Relaxed structures: CdHgSSe

In CdHgSSe, one Cd atom in 8 (site 1 of 2) was replaced by Zn, Sb or Au. All runs used one cell of 32 atoms, in which the atoms and the lattice relaxed.

CdHgSSe (Pm), relaxed in r2SCAN+rVV10:
{"group": "Pm", "cell": {"a": 6.919, "b": 4.243, "c": 7.348, "beta": 90.0}, "sites": [["Cd", "1a", 0.489, 0, 0.3254], ["Cd", "1b", 0.5076, 0.5, 0.8412], ["Hg", "1a", 0.9919, 0, 0.6746], ["Hg", "1b", 0.0109, 0.5, 0.1588], ["S", "1b", 0.3799, 0.5, 0.1648], ["S", "1b", 0.8747, 0.5, 0.8354], ["Se", "1a", 0.377, 0, 0.6685], ["Se", "1a", 0.8724, 0, 0.3313]]}

CdHgSSe (Pm), relaxed in HSE06:
{"group": "Pm", "cell": {"a": 6.955, "b": 4.268, "c": 7.397, "beta": 90.0}, "sites": [["Cd", "1a", 0.5105, 0, 0.6751], ["Cd", "1b", 0.4926, 0.5, 0.1587], ["Hg", "1a", 0.0072, 0, 0.3253], ["Hg", "1b", 0.9909, 0.5, 0.8409], ["S", "1b", 0.1245, 0.5, 0.1645], ["S", "1b", 0.6215, 0.5, 0.8355], ["Se", "1a", 0.1264, 0, 0.6682], ["Se", "1a", 0.623, 0, 0.3318]]}

CdHgSSe (Pm), relaxed in HISS+SOC:
{"group": "Pm", "cell": {"a": 6.9, "b": 4.232, "c": 7.332, "beta": 90.0}, "sites": [["Cd", "1a", 0.4895, 0, 0.325], ["Cd", "1b", 0.5079, 0.5, 0.8413], ["Hg", "1a", 0.9926, 0, 0.6747], ["Hg", "1b", 0.0095, 0.5, 0.1589], ["S", "1b", 0.3774, 0.5, 0.1645], ["S", "1b", 0.8765, 0.5, 0.8355], ["Se", "1a", 0.3758, 0, 0.6683], ["Se", "1a", 0.8743, 0, 0.3317]]}

Zn substituting for Cd (site 1 of 2) in CdHgSSe (Pm), 1 in 8, relaxed in r2SCAN:
32
Lattice="6.9241 0 -7.3538 -6.9143 0 -7.3445 -6.9192 8.4936 0.0046" pbc="T T T"
S -2.623 2.096 -13.468
Cd -3.377 4.255 -12.338
Se 0.882 0.007 -12.231
Se 4.355 0.004 -9.813
Se -2.565 4.243 -9.809
Hg -6.948 4.266 -9.713
Hg 0.119 4.269 -9.733
Se -9.612 8.372 -9.691
Hg -6.948 8.475 -9.713
S -6.052 2.141 -8.564
S 0.867 2.106 -8.568
S -6.027 6.37 -8.565
Cd -3.497 2.126 -8.516
Cd 3.422 2.121 -8.52
Zn -10.436 6.37 -8.488
Cd -3.483 6.37 -8.527
S -9.622 6.37 -6.28
Hg -6.978 2.12 -6.176
Hg -0.059 2.127 -6.18
Hg -7.057 6.37 -6.224
S -2.571 6.37 -6.151
Hg 0.003 6.37 -6.204
S -2.628 2.151 -6.118
Cd -10.302 8.485 -4.984
Se 0.877 4.24 -4.882
Se -6.043 4.274 -4.928
Cd -3.377 4.285 -4.925
Se -6.043 8.466 -4.928
Cd -3.377 8.455 -4.925
Hg -6.805 8.471 -2.379
Se -2.697 4.368 -2.346
S -5.879 6.37 -1.201

Zn substituting for Cd (site 1 of 2) in CdHgSSe (Pm), 1 in 8, relaxed in PBEsol:
32
Lattice="6.8656 0 -7.2973 -6.8585 0 -7.2906 -6.8621 8.4139 0.0033" pbc="T T T"
S -2.601 2.077 -13.371
Cd -3.353 4.216 -12.247
Se 0.871 0.007 -12.137
Se 4.318 0.003 -9.741
Se -2.544 4.204 -9.738
Hg 0.116 4.228 -9.654
Hg -6.886 4.224 -9.639
Se -9.531 8.297 -9.627
Hg -6.886 8.397 -9.639
S -6.005 2.121 -8.498
Cd -3.472 2.106 -8.452
S 0.857 2.086 -8.501
Cd 3.39 2.101 -8.455
S -5.983 6.31 -8.5
Cd -3.46 6.31 -8.462
Zn -10.352 6.31 -8.425
S -9.538 6.31 -6.232
Hg -6.994 6.31 -6.177
Hg 0 6.31 -6.159
Hg -6.922 2.1 -6.134
S -2.605 2.13 -6.077
Hg -0.06 2.107 -6.137
S -2.549 6.31 -6.108
Se -5.996 4.232 -4.887
Cd -3.353 4.244 -4.894
Cd -10.219 8.405 -4.95
Se -5.996 8.388 -4.887
Cd -3.353 8.377 -4.894
Se 0.868 4.2 -4.843
Hg -6.749 8.393 -2.357
Se -2.673 4.324 -2.336
S -5.838 6.31 -1.191

Zn substituting for Cd (site 1 of 2) in CdHgSSe (Pm), 1 in 8, relaxed in r2SCAN+rVV10:
32
Lattice="6.8903 0 -7.3101 -6.8804 0 -7.3008 -6.8854 8.4448 0.0046" pbc="T T T"
S -2.61 2.083 -13.387
Cd -3.36 4.231 -12.262
Se 0.88 0.007 -12.155
Se 4.341 0.002 -9.756
Se -2.544 4.22 -9.751
Hg -6.921 4.242 -9.654
Hg 0.125 4.245 -9.677
Hg -6.921 8.425 -9.654
Se -9.568 8.325 -9.631
S -6.022 2.131 -8.514
Cd -3.481 2.119 -8.466
S 0.863 2.091 -8.519
Cd 3.404 2.104 -8.47
S -5.997 6.334 -8.515
Cd -3.467 6.334 -8.478
Zn -10.387 6.334 -8.438
S -9.579 6.334 -6.242
Hg -7.032 6.334 -6.188
Hg 0.002 6.334 -6.168
Hg -6.947 2.106 -6.139
S -2.615 2.14 -6.081
Hg -0.062 2.117 -6.144
S -2.555 6.334 -6.115
Cd -10.25 8.436 -4.952
Se -6.011 4.251 -4.903
Cd -3.36 4.262 -4.895
Se -6.011 8.416 -4.903
Cd -3.36 8.405 -4.895
Se 0.875 4.216 -4.849
Hg -6.765 8.422 -2.367
Se -2.687 4.342 -2.33
S -5.85 6.334 -1.194

Zn substituting for Cd (site 1 of 2) in CdHgSSe (Pm), 1 in 8, relaxed in HSE06:
32
Lattice="6.9239 0 -7.3623 -6.9153 0 -7.3542 -6.9196 8.5 0.0041" pbc="T T T"
S -2.617 2.101 -13.488
Cd -3.381 4.258 -12.352
Se 0.875 0.006 -12.251
Se 4.349 0.004 -9.823
Se -2.57 4.246 -9.819
Hg -6.934 4.266 -9.731
Hg 0.105 4.27 -9.744
Se -9.597 8.387 -9.713
Hg -6.934 8.484 -9.731
S -6.059 2.139 -8.573
S 0.86 2.111 -8.577
S -6.038 6.375 -8.575
Cd -3.5 2.122 -8.527
Cd 3.419 2.128 -8.531
Zn -10.435 6.375 -8.5
Cd -3.489 6.375 -8.536
S -9.604 6.375 -6.278
Hg -6.975 2.124 -6.182
Hg -0.055 2.126 -6.186
Hg -7.037 6.375 -6.223
S -2.572 6.375 -6.159
Hg -0.001 6.375 -6.208
S -2.621 2.149 -6.13
Cd -10.305 8.492 -4.99
Se 0.871 4.244 -4.893
Se -6.05 4.273 -4.928
Cd -3.381 4.284 -4.935
Se -6.05 8.477 -4.928
Cd -3.381 8.466 -4.935
Se -2.682 4.363 -2.359
Hg -6.819 8.479 -2.382
S -5.9 6.375 -1.203

Zn substituting for Cd (site 1 of 2) in CdHgSSe (Pm), 1 in 8, relaxed in HISS+SOC:
32
Lattice="6.8685 0 -7.2982 -6.8597 0 -7.29 -6.8641 8.4267 0.0041" pbc="T T T"
S -2.589 2.082 -13.37
Cd -3.354 4.223 -12.245
Se 0.864 0.005 -12.145
Se 4.322 0.003 -9.736
Se -2.542 4.21 -9.732
Hg 0.104 4.235 -9.658
Hg -6.878 4.228 -9.646
Se -9.513 8.314 -9.627
Hg -6.878 8.412 -9.646
S -6.017 2.121 -8.498
Cd -3.474 2.104 -8.452
S 0.847 2.093 -8.502
Cd 3.39 2.109 -8.456
S -5.997 6.32 -8.5
Cd -3.465 6.32 -8.461
Zn -10.351 6.32 -8.427
S -9.52 6.32 -6.224
Hg -6.982 6.32 -6.169
Hg -0.003 6.32 -6.157
Hg -6.92 2.105 -6.129
S -2.593 2.131 -6.076
Hg -0.056 2.108 -6.133
S -2.544 6.32 -6.105
Se -6.006 4.236 -4.885
Cd -3.354 4.247 -4.891
Se 0.859 4.208 -4.851
Cd -10.222 8.417 -4.947
Se -6.006 8.404 -4.885
Cd -3.354 8.393 -4.891
Hg -6.764 8.405 -2.36
Se -2.653 4.326 -2.337
S -5.858 6.32 -1.193

Sb substituting for Cd (site 1 of 2) in CdHgSSe (Pm), 1 in 8, relaxed in r2SCAN:
32
Lattice="6.825 0 -7.5432 -6.9544 0 -7.6677 -6.8897 8.5558 -0.0623" pbc="T T T"
S -2.767 2.201 -14.004
Se 0.692 0.034 -12.664
Cd -3.533 4.2 -12.588
Se -2.744 0.022 -10.338
Hg -0.006 4.16 -10.175
Se -2.7 4.236 -10.064
Hg -6.812 4.324 -10.136
Hg -6.812 8.51 -10.136
Se 4.19 0.042 -10.001
S -6.144 2.153 -8.887
Sb -10.33 6.417 -8.944
Cd -3.594 2.09 -8.79
S 0.746 2.125 -8.825
S -6.185 6.417 -8.798
Cd -3.606 6.417 -8.825
Cd 3.296 2.188 -8.727
Hg -6.998 2.181 -6.463
S -2.564 6.417 -6.487
S -2.702 2.076 -6.399
Hg -0.108 2.097 -6.401
Hg -7.148 6.417 -6.371
Hg 0.095 6.417 -6.445
S -9.635 6.417 -6.044
Cd -3.404 4.302 -5.355
Cd -3.404 8.532 -5.355
Se -6.053 4.297 -5.157
Se -6.053 8.537 -5.157
Se 0.757 4.243 -5.058
Cd -3.468 0.078 -4.982
Se -2.679 4.256 -2.732
Hg 0.058 0.118 -2.57
S -5.895 6.417 -1.432

Sb substituting for Cd (site 1 of 2) in CdHgSSe (Pm), 1 in 8, relaxed in PBEsol:
32
Lattice="6.7981 0 -7.4566 -6.8788 0 -7.5361 -6.8384 8.5085 -0.0397" pbc="T T T"
S -2.693 2.173 -13.795
Se 0.743 0.03 -12.489
Cd -3.456 4.183 -12.44
Se -2.677 0.072 -10.161
Hg 0.043 4.175 -9.978
Hg -6.775 4.281 -9.971
Hg -6.775 8.482 -9.971
Se 4.206 0.016 -9.897
Se -2.632 4.238 -9.936
S -6.067 2.148 -8.746
Cd -3.541 2.123 -8.665
S 0.772 2.107 -8.706
Sb -10.214 6.381 -8.741
S -6.109 6.381 -8.697
Cd -3.558 6.381 -8.7
Cd 3.298 2.131 -8.625
Hg -6.924 2.158 -6.35
S -2.555 6.381 -6.365
S -2.652 2.082 -6.298
Hg -0.086 2.097 -6.311
Hg -6.996 6.381 -6.289
Hg 0.05 6.381 -6.32
S -9.511 6.381 -6.009
Cd -3.382 4.271 -5.247
Cd -3.382 8.492 -5.247
Se 0.783 4.224 -4.993
Se -6.008 4.265 -5.05
Se -6.008 8.498 -5.05
Cd -3.416 0.071 -4.943
Se -2.637 4.182 -2.665
Hg 0.084 0.079 -2.482
S -5.886 6.381 -1.342

Sb substituting for Cd (site 1 of 2) in CdHgSSe (Pm), 1 in 8, relaxed in r2SCAN+rVV10:
32
Lattice="6.7717 0 -7.5337 -6.8645 0 -7.6258 -6.8181 8.5026 -0.0461" pbc="T T T"
S -2.708 2.198 -13.955
Se 0.695 0.039 -12.603
Cd -3.478 4.154 -12.513
Se -2.715 0.056 -10.327
Hg 0.063 4.156 -10.129
Hg -6.769 4.285 -10.077
Hg -6.769 8.469 -10.077
Se 4.192 0.024 -9.971
Se -2.626 4.227 -10.018
Sb -10.099 6.377 -8.891
S -6.067 2.141 -8.832
Cd -3.53 2.094 -8.757
S 0.752 2.11 -8.786
Cd -3.584 6.377 -8.792
Cd 3.288 2.157 -8.711
S -6.147 6.377 -8.747
S -2.492 6.377 -6.488
S -2.662 2.054 -6.376
Hg -0.078 2.073 -6.368
Hg -6.896 2.178 -6.414
Hg 0.164 6.377 -6.432
Hg -7.126 6.377 -6.34
S -9.606 6.377 -6.021
Cd -3.347 4.284 -5.367
Cd -3.347 8.47 -5.367
Se -5.982 4.297 -5.123
Se -5.982 8.456 -5.123
Se 0.741 4.212 -5.023
Cd -3.431 0.097 -4.934
Se -2.668 4.196 -2.747
Hg 0.11 0.095 -2.549
S -5.746 6.377 -1.384

Sb substituting for Cd (site 1 of 2) in CdHgSSe (Pm), 1 in 8, relaxed in HSE06:
32
Lattice="6.8485 0 -7.5024 -7.0315 0 -7.6744 -6.94 8.5437 -0.086" pbc="T T T"
S -2.82 2.191 -13.979
Se 0.673 0.018 -12.648
Cd -3.588 4.227 -12.602
Se -9.722 8.507 -10.375
Hg -0.093 4.147 -10.153
Se -2.767 4.207 -10.061
Hg -6.864 4.327 -10.143
Hg -6.864 8.489 -10.143
Se 4.173 0.065 -9.975
Sb -10.549 6.408 -8.96
S -6.213 2.144 -8.9
Cd -3.66 2.067 -8.774
S 0.727 2.128 -8.814
S -6.221 6.408 -8.805
Cd -3.638 6.408 -8.824
Cd 3.28 2.205 -8.688
Hg -7.083 2.153 -6.482
S -2.63 6.408 -6.466
S -2.728 2.081 -6.39
Hg -0.143 2.119 -6.396
Hg 0.004 6.408 -6.436
Hg -7.122 6.408 -6.343
S -9.609 6.408 -6.051
Cd -3.461 4.288 -5.322
Cd -3.461 8.528 -5.322
Se -6.108 4.249 -5.161
Se 0.832 0.023 -5.075
Se 0.765 4.254 -5.059
Cd -3.497 0.045 -5.014
Se -2.691 4.309 -2.7
Hg -0.002 0.125 -2.565
S -6.039 6.408 -1.492

Au substituting for Cd (site 1 of 2) in CdHgSSe (Pm), 1 in 8, relaxed in r2SCAN:
32
Lattice="6.9179 0 -7.2824 -7.0054 0 -7.3653 -6.9617 8.524 -0.0415" pbc="T T T"
S -2.705 2.105 -13.444
Cd -3.466 4.259 -12.303
Se -6.14 8.512 -12.273
Se -2.656 4.248 -9.777
Hg 0.014 4.166 -9.791
Hg -7.126 4.277 -9.767
Hg -7.126 8.509 -9.767
Se 4.305 0.014 -9.736
Se -9.737 8.361 -9.672
S -6.076 6.393 -8.675
S 0.851 2.09 -8.58
S -6.11 2.172 -8.621
Cd -3.544 2.094 -8.527
Cd 3.418 2.168 -8.486
Cd -3.536 6.393 -8.497
Au -10.975 6.393 -7.966
Hg -7.064 2.094 -6.252
Hg -6.927 6.393 -6.299
Hg -0.102 2.168 -6.21
Hg -0.07 6.393 -6.237
S -2.661 2.157 -6.12
S -9.506 6.393 -6.137
S -2.645 6.393 -6.114
Cd -3.422 0.003 -4.979
Se 0.909 0.023 -4.972
Se -6.052 4.239 -5.013
Cd -3.381 4.273 -4.867
Se 0.865 4.274 -4.907
Cd -3.381 8.513 -4.867
Hg 0.058 0.096 -2.467
Se -2.731 4.425 -2.306
S -6.163 6.393 -1.398

Au substituting for Cd (site 1 of 2) in CdHgSSe (Pm), 1 in 8, relaxed in PBEsol:
32
Lattice="6.8772 0 -7.2265 -6.9564 0 -7.3015 -6.9168 8.4374 -0.0375" pbc="T T T"
S -2.677 2.091 -13.341
Cd -3.442 4.232 -12.223
Se -6.092 8.424 -12.169
Se 4.262 0.01 -9.669
Hg -7.026 4.225 -9.668
Se -2.655 4.209 -9.707
Hg -0.008 4.181 -9.667
Hg -7.026 8.431 -9.668
Se -9.638 8.286 -9.605
S -6.061 6.328 -8.557
S -6.076 2.127 -8.539
Cd -3.533 2.072 -8.455
S 0.841 2.092 -8.502
Cd 3.384 2.146 -8.418
Cd -3.542 6.328 -8.425
Au -10.739 6.328 -8.134
Hg -7.014 2.086 -6.184
Hg -6.921 6.328 -6.183
Hg -0.102 6.328 -6.156
S -2.637 2.128 -6.077
Hg -0.098 2.132 -6.146
S -9.466 6.328 -6.136
S -2.643 6.328 -6.067
Cd -10.319 8.425 -4.997
Se 0.9 0.023 -4.894
Se -6.017 4.195 -4.931
Se 0.864 4.232 -4.867
Cd -3.367 4.22 -4.837
Cd -3.367 8.436 -4.837
Hg 0.031 0.037 -2.403
Se -2.682 4.37 -2.303
S -6.079 6.328 -1.32

Au substituting for Cd (site 1 of 2) in CdHgSSe (Pm), 1 in 8, relaxed in r2SCAN+rVV10:
32
Lattice="6.8689 0 -7.2172 -6.9716 0 -7.3146 -6.9203 8.4832 -0.0487" pbc="T T T"
S -2.705 2.09 -13.323
Cd -3.463 4.234 -12.194
Se -6.121 8.466 -12.188
Hg 0.011 4.122 -9.743
Se -2.643 4.226 -9.689
Hg -7.112 4.262 -9.701
Hg -7.112 8.463 -9.701
Se 4.278 0.016 -9.64
Se -9.708 8.296 -9.57
S -6.08 2.173 -8.573
S -6.036 6.362 -8.638
Cd -3.529 2.083 -8.453
S 0.84 2.069 -8.525
Cd 3.391 2.159 -8.404
Cd -3.513 6.362 -8.415
Au -10.953 6.362 -7.872
Hg -6.899 6.362 -6.281
Hg -7.034 2.076 -6.219
Hg -0.114 2.165 -6.17
Hg -0.052 6.362 -6.233
S -2.654 2.152 -6.057
S -9.454 6.362 -6.077
S -2.616 6.362 -6.052
Se 0.909 0.023 -4.963
Se -6.011 4.219 -5.012
Cd -3.412 0.007 -4.928
Se 0.85 4.259 -4.873
Cd -3.356 4.261 -4.809
Cd -3.356 8.464 -4.809
Hg 0.063 0.12 -2.477
Se -2.736 4.429 -2.255
S -6.136 6.362 -1.447
